Relaxed structures: LaNiGa3

In LaNiGa3, every Ga atom was replaced by Al or In. Each began in the structure of LaNiGa3, and the atoms and the lattice relaxed within its symmetry.

LaNiGa3 (I-4m2), relaxed in rMS-RPBEl (VASP):
{"group": "I-4m2", "cell": {"a": 4.227, "c": 10.413}, "sites": [["Ga", "2c", 0, 0.5, 0.25], ["Ga", "4e", 0, 0, 0.3778], ["La", "2a", 0, 0, 0], ["Ni", "2d", 0, 0.5, 0.75]]}

LaNiGa3 (I-4m2), relaxed in HSE06 (our DFT code):
{"group": "I-4m2", "cell": {"a": 4.234, "c": 10.44}, "sites": [["Ga", "2c", 0, 0.5, 0.25], ["Ga", "4e", 0, 0, 0.3771], ["La", "2a", 0, 0, 0], ["Ni", "2d", 0, 0.5, 0.75]]}

LaNiGa3 (I-4m2), relaxed in LDA (CP2K):
{"group": "I-4m2", "cell": {"a": 4.153, "c": 10.243}, "sites": [["Ga", "2c", 0, 0.5, 0.25], ["Ga", "4e", 0, 0, 0.3773], ["La", "2a", 0, 0, 0], ["Ni", "2d", 0, 0.5, 0.75]]}

LaNiAl3 (I-4m2), unstable to distortion according to a learned potential, relaxed in PBEsol (our DFT code):
{"group": "I-4m2", "cell": {"a": 4.22, "c": 10.686}, "sites": [["Al", "2c", 0, 0.5, 0.25], ["Al", "4e", 0, 0, 0.3777], ["La", "2a", 0, 0, 0], ["Ni", "2d", 0, 0.5, 0.75]]}

LaNiAl3 (I-4m2), unstable to distortion according to a learned potential, relaxed in rMS-RPBEl (VASP):
{"group": "I-4m2", "cell": {"a": 4.268, "c": 10.769}, "sites": [["Al", "2c", 0, 0.5, 0.25], ["Al", "4e", 0, 0, 0.3776], ["La", "2a", 0, 0, 0], ["Ni", "2d", 0, 0.5, 0.75]]}

LaNiAl3 (I-4m2), unstable to distortion according to a learned potential, relaxed in HSE06 (our DFT code):
{"group": "I-4m2", "cell": {"a": 4.27, "c": 10.663}, "sites": [["Al", "2c", 0, 0.5, 0.25], ["Al", "4e", 0, 0, 0.3763], ["La", "2a", 0, 0, 0], ["Ni", "2d", 0, 0.5, 0.75]]}

LaNiIn3 (I-4m2), unstable to distortion according to a learned potential, relaxed in PBEsol (our DFT code):
{"group": "I-4m2", "cell": {"a": 4.433, "c": 11.725}, "sites": [["In", "2c", 0, 0.5, 0.25], ["In", "4e", 0, 0, 0.383], ["La", "2a", 0, 0, 0], ["Ni", "2d", 0, 0.5, 0.75]]}

LaNiIn3 (I-4m2), unstable to distortion according to a learned potential, relaxed in rMS-RPBEl (VASP):
{"group": "I-4m2", "cell": {"a": 4.493, "c": 11.799}, "sites": [["In", "2c", 0, 0.5, 0.25], ["In", "4e", 0, 0, 0.3825], ["La", "2a", 0, 0, 0], ["Ni", "2d", 0, 0.5, 0.75]]}

LaNiIn3 (I-4m2), unstable to distortion according to a learned potential, relaxed in HSE06 (our DFT code):
{"group": "I-4m2", "cell": {"a": 4.506, "c": 11.721}, "sites": [["In", "2c", 0, 0.5, 0.25], ["In", "4e", 0, 0, 0.3818], ["La", "2a", 0, 0, 0], ["Ni", "2d", 0, 0.5, 0.75]]}

LaNiIn3 (I-4m2), unstable to distortion according to a learned potential, relaxed in LDA (CP2K):
{"group": "I-4m2", "cell": {"a": 4.392, "c": 11.635}, "sites": [["In", "2c", 0, 0.5, 0.25], ["In", "4e", 0, 0, 0.3829], ["La", "2a", 0, 0, 0], ["Ni", "2d", 0, 0.5, 0.75]]}

LaNiAl3 (I-4m2), held on the lattice of LaNiGa3, relaxed in r2SCAN (our DFT code):
{"group": "I-4m2", "cell": {"a": 4.23, "c": 10.395}, "sites": [["Al", "2c", 0, 0.5, 0.25], ["Al", "4e", 0, 0, 0.3761], ["La", "2a", 0, 0, 0], ["Ni", "2d", 0, 0.5, 0.75]]}

LaNiAl3 (I-4m2), held on the lattice of LaNiGa3, relaxed in PBEsol (our DFT code):
{"group": "I-4m2", "cell": {"a": 4.19, "c": 10.322}, "sites": [["Al", "2c", 0, 0.5, 0.25], ["Al", "4e", 0, 0, 0.3771], ["La", "2a", 0, 0, 0], ["Ni", "2d", 0, 0.5, 0.75]]}

LaNiAl3 (I-4m2), held on the lattice of LaNiGa3, relaxed in rMS-RPBEl (VASP):
{"group": "I-4m2", "cell": {"a": 4.227, "c": 10.412}, "sites": [["Al", "2c", 0, 0.5, 0.25], ["Al", "4e", 0, 0, 0.3771], ["La", "2a", 0, 0, 0], ["Ni", "2d", 0, 0.5, 0.75]]}

LaNiAl3 (I-4m2), held on the lattice of LaNiGa3, relaxed in HSE06 (our DFT code):
{"group": "I-4m2", "cell": {"a": 4.234, "c": 10.44}, "sites": [["Al", "2c", 0, 0.5, 0.25], ["Al", "4e", 0, 0, 0.3763], ["La", "2a", 0, 0, 0], ["Ni", "2d", 0, 0.5, 0.75]]}
